RuNb4WN6 (P3m1)

RuNb4WN6 was derived from TaNb4WN6 (P3m1; itself made from NbN by substitution) by replacing Ta by Ru.

Method
VASP relaxed the cell in PBEsol, with PBE PAW potentials (N, Nb_sv, Ru_pv, W_sv), a 520 eV cutoff, Gaussian smearing of 0.1 eV. A copy was also relaxed with the machine-learned potential SevenNet-0.

Computing times, on virtual CPUs of a shared server
Method | k-points | One run
PBEsol (VASP) | 12×12×2 | 3.3 min on 2 CPUs
TPSS (VASP) | 12×12×2 | 21 min on 8 CPUs
SevenNet-0 | n/a | under 1 s on 1 CPU
One run is the wall time to compute the 12-atom cell from scratch, at fixed geometry with those k-points, plus any analysis of its bands, orbitals and charges, which differs between methods.

A machine-learned potential finds that this structure, once disturbed, distorts and gains at least 53 meV per atom. The density of states is a broadened average over interpolated bands, and can be 20% or more from the value at the Fermi level itself.

Structure
The crystal is trigonal (P3m1). Its primitive cell in POSCAR format:
RuNb4WN6
1.0
1.4573 0 2.524
-2.9145 0 0
0 -17.0746 0
N Nb Ru W
6 4 1 1
Direct
0.6667 0.3333 0.9952
0.6667 0.3333 0.1592
0.6667 0.3333 0.3411
0.6667 0.3333 0.5012
0.6667 0.3333 0.6681
0.6667 0.3333 0.8359
0 0 0.0856
0 0 0.4137
0 0 0.5828
0 0 0.7505
0 0 0.2497
0 0 0.9171

Properties
Property | PBEsol | SevenNet-0
Formation energy (eV/atom) | −0.841 | −0.561
Volume per atom (Å³) | 10.47 | 10.85
Bulk modulus (GPa) | n/a | 287
Density of states within 0.4 eV of E_F (states/eV per atom) | 0.41 | n/a

It has no band gap in PBEsol, and the states at the Fermi level are mainly Ru d and Nb d.

Stability
At 0 K, SevenNet-0 finds it unstable, with imaginary vibration in a supercell of 48 atoms (down to 192i cm⁻¹).